Crystal record: TmFeO3 (Cc)

The starting structure is Materials Project mp-558400.

VASP relaxed the atoms and the lattice in PBE+U, with PBE PAW potentials (O, Fe_pv, Tm_3), a 520 eV cutoff, Gaussian smearing of 0.05 eV, U = 5.3 eV on Fe d and 4×4×2 k-points along the computed cell's own vectors. r2SCAN was run once at that geometry, with no U, from the same starting spins. The spins are collinear and spin–orbit coupling is left out, so no moment has an orbital part. An atom's moment is the part within a sphere round it, so the atoms' moments needn't add up to the cell's. In a test, such moments on V to Ni lay typically 0.2 to 0.4 μB from measured ordered moments. In a test, a search of spin orders like the one below ended with antiparallel spins for three in four known antiferromagnets, and with parallel ones for seven in eight ferromagnets.

Computing times, on virtual CPUs of a shared Intel Xeon server
Method | k-points | Work | Runs | Total CPU time
PBE+U (VASP) | 4×4×2 | 1 cell of 30 atoms, relaxed | 6 | 3.6 h
r2SCAN (VASP) | 4×4×2 | 1 cell of 30 atoms, fixed geometry | 1 | 2 h
A total includes any relaxation, mostly from another method's geometry, and further runs for band edges, spin states, other properties or references, whose cells and meshes can differ.

The relaxed crystal lies within 0.1 Å of the higher symmetry P63cm. In a test of crystals so near a higher symmetry, about one in twenty had stopped over 1 meV per atom short of its minimum. The 4f electrons of Tm are frozen in the core, as in Tm³⁺, so no computed moment includes theirs. By Hund's rules the free ion has 7 μB, from spin and orbit together, and a crystal's field can lower that. The PBE+U formation energy is against the pure elements, each relaxed by the same method but with no U on Fe. It includes the fitted corrections of Wang et al. (2021) that the Materials Project uses: −0.687 eV for each O and −2.256 eV for each Fe. In a test on known compounds, such values lay typically 0.05 eV per atom from measured enthalpies, and over 0.18 in one case of ten. It doesn't show whether the crystal is stable against other compounds.

The crystal is monoclinic (Cc). Its 30-atom cell in fractional coordinates:
a, b, c = 6.052, 6.051, 11.758 Å; α, β, γ = 90°, 89.94°, 120°
O 0.3603 0.3606 0.3367
O 0.3057 0.0003 0.1663
O 0.3361 0.6691 0.5215
O 0.6945 0.6946 0.1671
O 0.3361 0.667 0.0215
O 0.9974 0.9975 0.9764
O 0.0001 0.6396 0.3368
O 0.6668 0.3357 0.0215
O 0.0003 0.6938 0.6664
O 0.0001 0.3605 0.8368
O 0.6389 0.0004 0.3363
O 0.3603 0.9997 0.8367
O 0.6389 0.6385 0.8363
O 0.3057 0.3054 0.6663
O 0.0003 0.3065 0.1664
O 0.6945 0.9999 0.6671
O 0.9974 0.9999 0.4764
O 0.6668 0.331 0.5215
Fe 0.0002 0.6661 0.5009
Fe 0.3338 0.3338 0.5008
Fe 0.6661 0.666 0.001
Fe 0.0002 0.3341 0.0009
Fe 0.6661 0.0001 0.501
Fe 0.3338 0.0001 0.0008
Tm 0.3341 0.6675 0.2331
Tm 0.3341 0.6667 0.7331
Tm 0.9991 0.9991 0.7761
Tm 0.6666 0.333 0.7331
Tm 0.9991 0 0.2761
Tm 0.6666 0.3337 0.2331

Spin moments in μB, without the 4f electrons of Tm, in the same order of atoms:
PBE+U: 0.11 −0.10 0.09 0.09 −0.09 −0.08 0.11 −0.09 0.10 −0.11 −0.10 −0.11 0.10 0.10 −0.10 −0.09 0.08 0.09 4.26 4.26 4.21 −4.26 −4.21 −4.26 0.00 0.00 0.00 0.00 0.00 0.00
r2SCAN: 0.13 −0.12 0.12 0.10 −0.12 −0.11 0.14 −0.12 0.12 −0.14 −0.12 −0.13 0.12 0.12 −0.12 −0.10 0.11 0.12 4.05 4.05 3.96 −4.05 −3.96 −4.05 0.00 0.00 0.01 0.00 −0.01 0.00

Net spin moment of the 30-atom cell, without the 4f electrons of Tm: PBE+U gives 0.00 μB, r2SCAN gives 0.00 μB
Formation energy: PBE+U gives −2.921 eV/atom
Volume: PBE+U gives 12.43 Å³ per atom

In PBE+U the state given has antiparallel spins that cancel, and a gap at the computed k-points. Its spins started with sizes of 5 μB on Fe. The crystal was first relaxed from a start with parallel spins, and two other patterns of signs were then tried at that geometry. The lower lay 115 meV per atom of Fe below the first state, so it was relaxed in its turn and is the one given. The first had parallel spins, with a net moment of 30.00 μB for this cell. An order that wasn't tried may lie lower. The relaxation kept the symmetry of the atoms and their starting spins. Any distortions of under 0.02 Å were then averaged out. The crystal started in the space group P63cm and ended in Cc. That change may belong to this one state at 0 K, and need not be seen in a sample.